Relaxed structures: Ag3Cu3Sn2

In Ag3Cu3Sn2, every Cu atom was replaced by Co or Au. Each began in the structure of Ag3Cu3Sn2, and the atoms and the lattice relaxed within its symmetry.

Ag3Au3Sn2 (R3m), held on the lattice of Ag3Cu3Sn2, relaxed in PBE (VASP):
{"group": "R3m", "cell": {"a": 4.594, "c": 22.519}, "sites": [["Ag", "3a", 0, 0, 0.2496], ["Ag", "3a", 0, 0, 0.6244], ["Ag", "3a", 0, 0, 0.7503], ["Au", "3a", 0, 0, 0.1255], ["Au", "3a", 0, 0, 0.3726], ["Au", "3a", 0, 0, 0.8776], ["Sn", "3a", 0, 0, 0.0013], ["Sn", "3a", 0, 0, 0.4987]]}
